Sc6GaSi (P-6m2)

Sc6GaSi was built from Ti6GaSi (P-6m2) by replacing Ti by Sc.

Method
r2SCAN: meta-GGA DFT (VASP), gave the structure
PBEsol: plane-wave DFT (GPAW), relaxed for itself
PET-OMAD-S: machine-learned potential, relaxed for itself

Computing times, on virtual CPUs of a shared Intel Xeon server
Method | k-points | One run
r2SCAN (VASP) | 7×7×8 | not given
PBEsol (GPAW) | 7×7×8 | 22 min on 2 CPUs
TM (VASP) | 7×7×8 | not given
PET-OMAD-S | n/a | under 1 s on 1 CPU
One run is the wall time to compute the 8-atom cell from scratch, at fixed geometry with those k-points, plus any analysis of its bands, orbitals and charges, which differs between methods.

Optical values are for the mean permittivity over polarisations, from direct transitions, broadened by 0.1 eV or more, and lack excitons, local fields and phonons. They have a k-mesh of their own (10×10×12), which can leave them a few per cent off. Free electrons have Gaussian fillings of 0.2 eV here, and an assumed damping of 0.1 eV. In tests on known metals, the reflectance of orange or red light was typically 5 points off, but up to 30 in coloured ones such as copper and gold. In tests on known crystals, the index and extinction at 193 nm were typically 0.1 off, and at times 0.6. The density of states is a broadened average over interpolated bands, and can be 20% or more from the value at the Fermi level itself.

Structure
{"space_group": "P-6m2 (No. 187)", "abc_angstrom": [6.209, 6.209, 4.906], "angles": [90, 90, 120], "sites": [["Si", "1b", 0, 0, 0.5], ["Sc", "3j", 0.1588, 0.3177, 0], ["Sc", "3k", 0.5057, 0.0115, 0.5], ["Ga", "1e", 0.6667, 0.3333, 0]]}

Stability
At 0 K, PET-OMAD-S finds no imaginary vibration in a supercell of 64 atoms.

Properties
Property | r2SCAN | PBEsol | PET-OMAD-S
Formation energy (eV/atom) | −0.383 | −0.399 | −0.404
Volume per atom (Å³) | 20.48 | 19.70 | 19.64
Reflectance at 589 nm (%) | 57.5 | 55.2 | n/a
Refractive index at 589 nm | 2.47 | 2.26 | n/a
Extinction coefficient at 193 nm | 2.39 | 2.44 | n/a
Bulk modulus (GPa) | n/a | n/a | 68
Density of states at E_F (states/eV per atom) | 1.51 | 1.56 | n/a

It has no band gap in r2SCAN, and the states at the Fermi level are mainly Sc d.